Tetragonal Ti2Ni2In from first principles

This crystal was modelled from Ti2Co2In (P4/mbm) by replacing Co by Ni.

Method
We optimised the atoms and lattice with plane-wave r2SCAN in VASP, keeping the symmetry. We then ran TASK (VASP) on the result. For comparison we relaxed it with PBEsol (Quantum ESPRESSO) and the machine-learned potential MACE-MPA-0.

Computing times, on virtual CPUs of a shared Intel Xeon server
Method | k-points | One run
r2SCAN (VASP) | 5×5×11 | not given
PBEsol (Quantum ESPRESSO) | 5×5×11 | 2.3 min on 8 CPUs
TASK (VASP) | 5×5×11 | not given
MACE-MPA-0 | n/a | under 1 s on 1 CPU
One run is the wall time to compute the 10-atom cell from scratch, at fixed geometry with those k-points, plus any analysis of its bands, orbitals and charges, which differs between methods.

The properties listed below are for a state with no moment on Ni. TASK is a meta-GGA for band gaps, whose exchange depends strongly on the kinetic energy density, with LDA correlation. The density of states is a broadened average over interpolated bands, and can be 20% or more from the value at the Fermi level itself.

Properties
Formation energy (eV/atom): r2SCAN gives −0.447, PBEsol gives −0.443, MACE-MPA-0 gives −0.411
Volume per atom (Å³): r2SCAN gives 14.76, PBEsol gives 14.46, MACE-MPA-0 gives 15.12
Bulk modulus (GPa): MACE-MPA-0 gives 120
Density of states at E_F (states/eV per atom): r2SCAN gives 0.55, PBEsol gives 0.65, TASK gives 0.48

It has no band gap in r2SCAN, and the states at the Fermi level are mainly Ti d and Ni d.

Experiment
A sample of this composition has been made, with a cell that fits P42/mnm (Pottgen et al., 1996).

Stability
At 0 K, MACE-MPA-0 finds it unstable, with imaginary vibration in a supercell of 40 atoms (down to 84i cm⁻¹).

Structure
Tetragonal, P4/mbm (No. 127), with a = 6.939 Å, c = 3.065 Å
Ti 4g (0.336, 0.164, 0)
Ni 4h (0.126, 0.374, 1/2)
In 2b (0, 0, 1/2)